Orthorhombic CrRu2MgZn from first principles

This crystal was derived from CrRu2Zn2 (I4/mmm) by making a 2 + 2 superlattice of Zn and Ga (100) planes (on the ordered crystal's own axes), then replacing Ga by Mg.

Method
Structure relaxed by PBEsol in our DFT code. Relaxed separately: the machine-learned potential PET-OMat-S.

Computing times, on virtual CPUs of a shared AMD EPYC server
Method | k-points | One run
PBEsol (our DFT code) | 11×6×2 | 2.8 min on 1 CPU
r2SCAN (GPAW) | 11×6×2 | not given
PET-OMat-S | n/a | 1.3 s on 1 CPU
One run is the wall time to compute the 20-atom cell from scratch, at fixed geometry with those k-points, plus any analysis of its bands, orbitals and charges, which differs between methods.

The properties listed below are for a state with no moment on Cr. The density of states is a broadened average over interpolated bands, and can be 20% or more from the value at the Fermi level itself.

Structure
The crystal is orthorhombic (Pmmn). Its primitive cell in POSCAR format:
CrRu2MgZn
1.0
0 2.9017 0
0 0 5.773
16.5104 0 0
Cr Mg Zn Ru
4 4 4 8
Direct
0 0 0
0 0.4887 0
0.5 0.25 0.5
0.5 0.7613 0.5
0 0.9867 0.8083
0.5 0.2633 0.3083
0 0.9867 0.1917
0.5 0.2633 0.6917
0 0.5053 0.8095
0.5 0.7447 0.3095
0 0.5053 0.1905
0.5 0.7447 0.6905
0 0.9999 0.5899
0 0.5076 0.5861
0.5 0.2501 0.0899
0.5 0.7424 0.0861
0 0.9999 0.4101
0 0.5076 0.4139
0.5 0.2501 0.9101
0.5 0.7424 0.9139

Properties
Property | PBEsol | PET-OMat-S
Formation energy (eV/atom) | 0.022 | −0.005
Volume per atom (Å³) | 13.83 | 14.44
Bulk modulus (GPa) | n/a | 119
Density of states within 0.4 eV of E_F (states/eV per atom) | 0.78 | n/a

It has no band gap in PBEsol, and the states at the Fermi level are mainly Ru d and Cr d. The hybrid HSE06 in our DFT code has no result, as its electronic state failed the program's own checks. The hybrid HSE03 in our DFT code has no result, as its electronic state failed the program's own checks.

Stability
At 0 K, PBEsol finds it unstable, with imaginary vibration at the zone centre (down to 76i cm⁻¹). In PBEsol it is unstable against its elements.